Relaxed structures: Ba3CdTa2O9

In Ba3CdTa2O9, one Ta atom in 4 was replaced by Nb, Mo or Hf. All runs used one cell of 30 atoms, in which the atoms and the lattice relaxed.

Ba3CdTa2O9 (P-3m1), relaxed in PBE (VASP):
{"group": "P-3m1", "cell": {"a": 5.95, "c": 7.358}, "sites": [["Ba", "1a", 0, 0, 0], ["Ba", "2d", "1/3", "2/3", 0.3355], ["Cd", "1b", 0, 0, 0.5], ["O", "3e", 0, 0.5, 0], ["O", "6i", 0.177, 0.354, 0.6873], ["Ta", "2d", "1/3", "2/3", 0.8324]]}

Nb substituting for Ta in Ba3CdTa2O9 (P-3m1), 1 in 4, relaxed in PBE (VASP):
30
Lattice="5.9499 0 0 -2.9749 5.1527 0 0 0 14.712" pbc="T T T"
O 2.975 0.007 0.001
O 1.493 2.573 0.001
O 4.457 2.573 0.001
Nb 0 3.435 1.253
O 0 1.828 2.298
O -1.392 4.239 2.298
O 1.392 4.239 2.298
Ba 2.975 1.718 2.455
Cd 0 0 3.684
Ba 0 3.435 4.907
O 1.581 0.913 5.049
O 4.369 0.913 5.049
O 2.975 3.328 5.049
Ta 2.975 1.718 6.123
O -1.487 2.577 7.349
O 1.487 2.577 7.349
O 0 5.152 7.349
Ba 0 0 7.36
Ta 0 3.435 8.592
O 0 1.822 9.651
O -1.397 4.242 9.651
O 1.397 4.242 9.651
Ba 2.975 1.718 9.838
Cd 0 0 11.036
Ba 0 3.435 12.268
O 1.58 0.912 12.409
O 4.37 0.912 12.409
O 2.975 3.329 12.409
Ta 2.975 1.718 13.486
Ba 0 0 14.698

Mo substituting for Ta in Ba3CdTa2O9 (P-3m1), 1 in 4, spin-polarized, relaxed in PBE (VASP):
30
Lattice="5.9421 0 0 -2.971 5.146 0 0 0 14.662" pbc="T T T"
O 2.971 0.003 0.024
O 1.488 2.571 0.024
O 4.454 2.571 0.024
Mo 0 3.431 1.226
O 0 1.832 2.268
O -1.384 4.23 2.268
O 1.384 4.23 2.268
Ba 2.971 1.715 2.435
Cd 0 0 3.669
Ba 0 3.431 4.861
O 1.578 0.911 5.017
O 4.364 0.911 5.017
O 2.971 3.324 5.017
Ta 2.971 1.715 6.097
Ba 0 0 7.334
O 2.971 0 7.317
O -1.486 2.573 7.317
O 1.486 2.573 7.317
Ta 0 3.431 8.562
O 0 1.818 9.619
O -1.397 4.237 9.619
O 1.397 4.237 9.619
Ba 2.971 1.715 9.819
Cd 0 0 11.008
Ba 0 3.431 12.255
O 1.577 0.911 12.381
O 4.365 0.911 12.381
O 2.971 3.325 12.381
Ta 2.971 1.715 13.464
Ba 0 0 14.66

Hf substituting for Ta in Ba3CdTa2O9 (P-3m1), 1 in 4, relaxed in PBE (VASP):
30
Lattice="5.9748 0.0018 0.0024 -2.9859 5.1603 -0.0014 0.0058 -0.0008 14.777" pbc="T T T"
O 4.429 2.509 0.023
Ba 2.985 5.161 0.002
Hf -0.001 3.441 1.168
O 1.43 4.338 2.304
O 0.179 1.795 2.352
Ba 2.991 1.722 2.49
O -1.405 4.142 2.462
Cd 2.989 5.161 3.708
Ba -0.004 3.44 4.858
O 4.36 1.011 5.029
O 2.822 3.348 5.139
O 1.568 0.846 5.18
Ta 2.975 1.723 6.169
Ba 5.963 0.003 7.393
O -1.49 2.622 7.352
O 0.105 5.155 7.395
O 1.498 2.52 7.481
Ta -0.012 3.442 8.617
O -1.412 4.339 9.619
O -0.161 1.848 9.714
O 1.37 4.175 9.767
Ba 2.98 1.722 9.866
Cd 5.973 0.001 11.072
Ba 0.007 3.439 12.246
O 1.612 0.987 12.364
O 3.156 3.315 12.418
O 4.399 0.811 12.522
Ta 2.996 1.719 13.533
O 1.517 2.636 14.656
O 2.862 0.053 14.758
